Cubic Cs2NpCl6 from first principles

This crystal was derived from Cs2NpBr6 (I4/mmm) by replacing Br by Cl.

Method
Structure relaxed by PBEsol in our DFT code. Relaxed separately: LDA+U (VASP; U = 4 eV on Np f).

Computing times, on virtual CPUs of a shared AMD EPYC server
Method | k-points | One run
PBEsol (our DFT code) | 4×4×4 | 41 s on 1 CPU
LDA+U (VASP) | 4×4×4 | not given
r2SCAN (VASP) | 4×4×4 | not given
MS-PBEl (VASP) | 4×4×4 | not given
One run is the wall time to compute the 9-atom cell from scratch, at fixed geometry with those k-points, plus any analysis of its bands, orbitals and charges, which differs between methods.

PBEsol often misses the gap of magnetic compounds like this one. In compounds of U, Np and Pu the orbital moment opposes the spin and is usually the larger, so a spin moment doesn't compare with a measured moment. Spin-orbit coupling is strong in a 5f shell, and a method leaves it out unless its name or settings say otherwise. PBEsol: Without a Hubbard U, the 5f levels lie too near the Fermi level, and PBEsol's volumes for magnetic 5f compounds are typically 4 to 5% below the measured ones. LDA+U: A partly filled 5f shell can settle in one of several states, which need not be the lowest, nor the same in every cell. The spins were started parallel, and another order may lie lower.

Properties
Formation energy (eV/atom): PBEsol gives −1.891
Spin moment per atom (μB): PBEsol gives 0.33, LDA+U gives 0.33
Volume per atom (Å³): PBEsol gives 32.60, LDA+U gives 29.46

MS-PBEl in the program VASP disagrees on the volume per atom, giving 39.08 Å³. The hybrid HSE06 in our DFT code has no result, as its electronic state failed the program's own checks.

Stability
At 0 K, PBEsol in the program VASP finds no imaginary vibration at the zone centre.

Structure
The crystal is cubic (Fm-3m). Its primitive cell in POSCAR format:
Cs2NpCl6
1.0
-3.7294 3.7294 5.2742
3.7294 -3.7294 5.2742
3.7294 3.7294 -5.2742
Cl Cs Np
6 2 1
Direct
0.7551 0.2449 0
0.2449 0.7551 0
0.7551 0.7551 0.5103
0.2449 0.2449 0.4897
0.7551 0.7551 0
0.2449 0.2449 0
0.25 0.75 0.5
0.75 0.25 0.5
0 0 0